Relaxed structures: ScAgTe2

In ScAgTe2, every Ag atom was replaced by Na or K. Each began in the structure of ScAgTe2, and the atoms and the lattice relaxed within its symmetry.

ScAgTe2 (R3m), relaxed in HSE06 (VASP):
{"group": "R3m", "cell": {"a": 4.253, "c": 22.462}, "sites": [["Ag", "3a", 0, 0, 0.0003], ["Sc", "3a", 0, 0, 0.1436], ["Te", "3a", 0, 0, 0.4004], ["Te", "3a", 0, 0, 0.8791]]}

ScAgTe2 (R3m), relaxed in mBEEF (VASP):
{"group": "R3m", "cell": {"a": 4.283, "c": 22.148}, "sites": [["Ag", "3a", 0, 0, 0.9982], ["Sc", "3a", 0, 0, 0.8566], ["Te", "3a", 0, 0, 0.1202], ["Te", "3a", 0, 0, 0.6016]]}

ScNaTe2 (R3m), unstable to distortion according to a learned potential, relaxed in PBEsol (VASP):
{"group": "R3m", "cell": {"a": 4.185, "c": 24.653}, "sites": [["Na", "3a", 0, 0, 0.996], ["Sc", "3a", 0, 0, 0.1443], ["Te", "3a", 0, 0, 0.4085], ["Te", "3a", 0, 0, 0.8746]]}

ScNaTe2 (R3m), unstable to distortion according to a learned potential, relaxed in r2SCAN (VASP):
{"group": "R3m", "cell": {"a": 4.253, "c": 24.655}, "sites": [["Na", "3a", 0, 0, 0.9964], ["Sc", "3a", 0, 0, 0.1445], ["Te", "3a", 0, 0, 0.4078], ["Te", "3a", 0, 0, 0.8747]]}

ScNaTe2 (R3m), unstable to distortion according to a learned potential, relaxed in mBEEF (VASP):
{"group": "R3m", "cell": {"a": 4.273, "c": 24.553}, "sites": [["Na", "3a", 0, 0, 0.0034], ["Sc", "3a", 0, 0, 0.8556], ["Te", "3a", 0, 0, 0.1251], ["Te", "3a", 0, 0, 0.5924]]}

ScKTe2 (R3m), unstable to distortion according to a learned potential, relaxed in PBEsol (VASP):
{"group": "R3m", "cell": {"a": 4.246, "c": 26.583}, "sites": [["K", "3a", 0, 0, 0.9942], ["Sc", "3a", 0, 0, 0.1448], ["Te", "3a", 0, 0, 0.4151], ["Te", "3a", 0, 0, 0.8694]]}

ScKTe2 (R3m), unstable to distortion according to a learned potential, relaxed in r2SCAN (VASP):
{"group": "R3m", "cell": {"a": 4.317, "c": 26.793}, "sites": [["K", "3a", 0, 0, 0.9943], ["Sc", "3a", 0, 0, 0.1448], ["Te", "3a", 0, 0, 0.4151], ["Te", "3a", 0, 0, 0.8691]]}

ScKTe2 (R3m), unstable to distortion according to a learned potential, relaxed in mBEEF (VASP):
{"group": "R3m", "cell": {"a": 4.346, "c": 26.794}, "sites": [["K", "3a", 0, 0, 0.9946], ["Sc", "3a", 0, 0, 0.1446], ["Te", "3a", 0, 0, 0.4154], ["Te", "3a", 0, 0, 0.8688]]}

ScNaTe2 (R3m), held on the lattice of ScAgTe2, relaxed in HSE06 (VASP):
{"group": "R3m", "cell": {"a": 4.253, "c": 22.461}, "sites": [["Na", "3a", 0, 0, 0.9982], ["Sc", "3a", 0, 0, 0.1448], ["Te", "3a", 0, 0, 0.4051], ["Te", "3a", 0, 0, 0.8753]]}

ScNaTe2 (R3m), held on the lattice of ScAgTe2, relaxed in PBEsol (VASP):
{"group": "R3m", "cell": {"a": 4.21, "c": 21.963}, "sites": [["Na", "3a", 0, 0, 0.9985], ["Sc", "3a", 0, 0, 0.1449], ["Te", "3a", 0, 0, 0.4047], ["Te", "3a", 0, 0, 0.8752]]}

ScNaTe2 (R3m), held on the lattice of ScAgTe2, relaxed in r2SCAN (VASP):
{"group": "R3m", "cell": {"a": 4.264, "c": 22.329}, "sites": [["Na", "3a", 0, 0, 0.9986], ["Sc", "3a", 0, 0, 0.145], ["Te", "3a", 0, 0, 0.4043], ["Te", "3a", 0, 0, 0.8755]]}

ScNaTe2 (R3m), held on the lattice of ScAgTe2, relaxed in mBEEF (VASP):
{"group": "R3m", "cell": {"a": 4.283, "c": 22.147}, "sites": [["Na", "3a", 0, 0, 0.9987], ["Sc", "3a", 0, 0, 0.1451], ["Te", "3a", 0, 0, 0.4043], ["Te", "3a", 0, 0, 0.8754]]}
